Computed properties of Mg3Co2Cu (Cmmm)

Mg3Co2Cu was built from Mg3Ir2Cu (Cmmm) by replacing Ir by Co.

How was it computed?
Structure relaxed by r2SCAN in our DFT code. Relaxed separately: the hybrid HSE06 (our DFT code), PBEsol (our DFT code) and the machine-learned potential PET-OMat-S.

Computing times, on virtual CPUs of a shared AMD EPYC server
Method | k-points | One run
r2SCAN (our DFT code) | 9×9×11 | 58 s on 1 CPU
PBEsol (our DFT code) | 9×9×11 | 37 s on 1 CPU
r2SCAN+rVV10 (our DFT code) | 9×9×11 | 39 s on 1 CPU
mBEEF (VASP) | 9×9×11 | not given
HSE06 (our DFT code) | 7×7×9 | 49 s on 4 CPUs
PET-OMat-S | n/a | under 1 s on 1 CPU
One run is the wall time to compute the 6-atom cell from scratch, at fixed geometry with those k-points, plus any analysis of its bands, orbitals and charges, which differs between methods.

The properties listed below are for a state with no moment on Co. HSE06 tends to make a metal's bands too wide and its moments too large, so a GGA is often nearer to measurement. The density of states is a broadened average over interpolated bands, and can be 20% or more from the value at the Fermi level itself.

Where are the atoms?
data_Mg3Co2Cu
_symmetry_space_group_name_H-M 'Cmmm'
_symmetry_Int_Tables_number 65
_cell_length_a 4.222
_cell_length_b 12.649
_cell_length_c 3.112
_cell_angle_alpha 90
_cell_angle_beta 90
_cell_angle_gamma 90
loop_
_atom_site_label
_atom_site_fract_x
_atom_site_fract_y
_atom_site_fract_z
Mg1 0 0 0
Mg2 0 0.3276 0
Cu1 0 0.5 0.5
Co1 0 0.1623 0.5

What does the calculation predict?
Property | Method and value
Formation energy (eV/atom) | r2SCAN gives 0.236, HSE06 gives 0.289, PBEsol gives 0.164, PET-OMat-S gives 0.102
Volume per atom (Å³) | r2SCAN gives 13.85, HSE06 gives 13.89, PBEsol gives 13.76, PET-OMat-S gives 14.32
Bulk modulus (GPa) | HSE06 gives 93, PBEsol gives 97, PET-OMat-S gives 84
Density of states at E_F (states/eV per atom) | r2SCAN gives 0.42, HSE06 gives 0.29, PBEsol gives 0.69
Shear modulus (GPa) | HSE06 gives 63, PBEsol gives 55, PET-OMat-S gives 44
Debye temperature from elasticity (K) | HSE06 gives 483, PBEsol gives 453, PET-OMat-S gives 409

It has no band gap in r2SCAN, and the states at the Fermi level are mainly Co d. It has none in HSE06 either.

What is known of its stability?
At 0 K, r2SCAN finds no imaginary vibration at the zone centre. In r2SCAN it is unstable against its elements.